Relaxed structures: Ca2SnO4

In Ca2SnO4, one Ca atom in 8 was replaced by Mg, Y or Ba. All runs used one cell of 28 atoms, in which the atoms and the lattice relaxed.

Mg substituting for Ca in Ca2SnO4 (Pbam), 1 in 8, relaxed in r2SCAN:
28
Lattice="0 0 6.4737 5.7214 -0.0194 3.2368 -0.0328 9.6896 0" pbc="T T T"
O 1.983 2.968 1.523
Sn 0 0.01 1.619
Sn 2.815 4.83 1.606
O 0.746 7.834 1.617
O 1.303 0.486 3.237
Ca 3.26 1.839 3.237
Ca 0.38 3.142 3.237
O 4.083 4.282 3.237
O 1.515 5.299 3.237
Ca 5.306 6.499 3.237
Ca 2.454 7.941 3.237
O 4.381 9.246 3.237
O 4.999 1.898 4.786
O 3.628 6.698 4.844
Sn 0 0.01 4.855
Sn 2.815 4.83 4.867
O 0.746 7.834 4.857
O 1.983 2.968 4.951
O 1.299 0.537 6.474
Ca 3.312 1.788 6.474
Mg 0.514 2.69 6.474
O 4.131 4.342 6.474
O 1.579 5.397 6.474
Ca 5.298 6.581 6.474
Ca 2.427 7.903 6.474
O 4.366 9.264 6.474
O 3.628 6.698 8.103
O 4.999 1.898 8.161

Mg substituting for Ca in Ca2SnO4 (Pbam), 1 in 8, relaxed in PBEsol:
28
Lattice="0 0 6.4772 5.6869 -0.0088 3.2386 -0.0148 9.6398 0" pbc="T T T"
O 1.973 2.943 1.532
Sn 0.005 0.017 1.616
O 0.762 7.775 1.62
O 1.31 0.487 3.239
Ca 3.245 1.813 3.239
Ca 0.388 3.11 3.239
O 4.126 4.251 3.239
O 1.524 5.271 3.239
Ca 5.286 6.493 3.239
Ca 2.447 7.9 3.239
O 4.357 9.204 3.239
O 4.958 1.916 4.792
O 3.622 6.678 4.849
Sn 0.005 0.017 4.861
O 1.973 2.943 4.945
Sn 2.82 4.802 4.869
O 0.762 7.775 4.858
O 1.316 0.5 6.477
Ca 3.268 1.776 6.477
Mg 0.448 2.822 6.477
O 4.135 4.327 6.477
O 1.551 5.332 6.477
Ca 5.281 6.557 6.477
Ca 2.427 7.877 6.477
O 4.351 9.222 6.477
Sn 2.82 4.802 8.086
O 3.622 6.678 8.105
O 4.958 1.916 8.162

Y substituting for Ca in Ca2SnO4 (Pbam), 1 in 8, relaxed in r2SCAN:
28
Lattice="0 0 6.6075 5.7537 0.0057 3.3037 0.0097 9.7014 0" pbc="T T T"
O 2.06 2.938 1.62
O 0.802 7.823 1.643
O 1.282 0.472 3.304
Ca 3.239 1.72 3.304
Ca 0.419 3.115 3.304
O 4.238 4.349 3.304
O 1.596 5.283 3.304
Ca 5.353 6.629 3.304
Ca 2.476 7.936 3.304
O 4.446 9.262 3.304
O 4.994 1.932 4.912
O 2.06 2.938 4.988
Sn 2.896 4.85 4.958
O 3.67 6.746 4.968
O 0.802 7.823 4.965
Sn 5.761 9.705 4.955
O 1.282 0.547 6.607
Ca 3.34 1.769 6.607
Y 0.422 3.075 6.607
O 4.185 4.372 6.607
O 1.509 5.212 6.607
Ca 5.363 6.597 6.607
Ca 2.494 7.98 6.607
O 4.441 9.302 6.607
O 3.67 6.746 8.247
O 4.994 1.932 8.303
Sn 2.896 4.85 8.257
Sn 5.761 9.705 8.26

Y substituting for Ca in Ca2SnO4 (Pbam), 1 in 8, relaxed in PBEsol:
28
Lattice="0 0 6.5987 5.7353 0.0062 3.2994 0.0105 9.659 0" pbc="T T T"
O 2.049 2.908 1.616
O 0.804 7.772 1.639
O 1.29 0.469 3.299
Ca 3.233 1.715 3.299
Ca 0.423 3.099 3.299
O 4.238 4.33 3.299
O 1.577 5.259 3.299
Ca 5.333 6.598 3.299
Ca 2.466 7.901 3.299
O 4.418 9.224 3.299
O 4.974 1.942 4.904
Sn 5.743 9.663 4.948
O 2.049 2.908 4.982
Sn 2.887 4.828 4.952
O 3.663 6.734 4.962
O 0.804 7.772 4.959
O 1.289 0.55 6.599
Ca 3.334 1.765 6.599
Y 0.426 3.058 6.599
O 4.186 4.353 6.599
O 1.489 5.184 6.599
Ca 5.343 6.569 6.599
Ca 2.484 7.947 6.599
O 4.414 9.265 6.599
Sn 2.887 4.828 8.246
O 3.663 6.734 8.235
Sn 5.743 9.663 8.25
O 4.974 1.942 8.293

Ba substituting for Ca in Ca2SnO4 (Pbam), 1 in 8, relaxed in r2SCAN:
28
Lattice="0 0 6.5807 5.8289 0.0042 3.2903 0.0071 9.8822 0" pbc="T T T"
O 2.257 3.07 1.739
Sn 2.93 5.001 1.654
O 0.795 7.968 1.653
O 1.315 0.448 3.29
Ca 3.3 1.682 3.29
Ca 0.433 3.103 3.29
O 4.2 4.695 3.29
O 1.572 5.435 3.29
Ca 5.397 6.841 3.29
Ca 2.489 8.061 3.29
O 4.522 9.357 3.29
O 2.257 3.07 4.842
Sn 2.93 5.001 4.927
O 3.702 6.885 4.94
O 0.795 7.968 4.927
Sn 5.819 9.827 4.949
O 4.979 1.786 5.018
O 1.3 0.427 6.581
Ca 3.301 1.767 6.581
Ba 0.364 3.235 6.581
O 4.258 4.493 6.581
O 1.682 5.551 6.581
Ca 5.406 6.747 6.581
Ca 2.506 8.065 6.581
O 4.533 9.316 6.581
O 4.979 1.786 8.144
O 3.702 6.885 8.221
Sn 5.819 9.827 8.212

Ba substituting for Ca in Ca2SnO4 (Pbam), 1 in 8, relaxed in PBEsol:
28
Lattice="0 0 6.5772 5.8096 0.0036 3.2886 0.0062 9.8255 0" pbc="T T T"
O 2.242 3.032 1.738
Sn 2.918 4.97 1.653
O 0.795 7.905 1.654
O 1.323 0.446 3.289
Ca 3.293 1.678 3.289
Ca 0.432 3.089 3.289
O 4.199 4.66 3.289
O 1.554 5.401 3.289
Ca 5.374 6.801 3.289
Ca 2.476 8.016 3.289
O 4.496 9.304 3.289
O 2.242 3.032 4.839
Sn 2.918 4.97 4.924
O 3.693 6.861 4.937
O 0.795 7.905 4.924
Sn 5.801 9.773 4.946
O 4.962 1.796 5.015
O 1.309 0.425 6.577
Ca 3.297 1.752 6.577
Ba 0.375 3.212 6.577
O 4.249 4.464 6.577
O 1.662 5.526 6.577
Ca 5.382 6.708 6.577
Ca 2.492 8.016 6.577
O 4.504 9.265 6.577
O 4.962 1.796 8.14
O 3.693 6.861 8.218
Sn 5.801 9.773 8.208
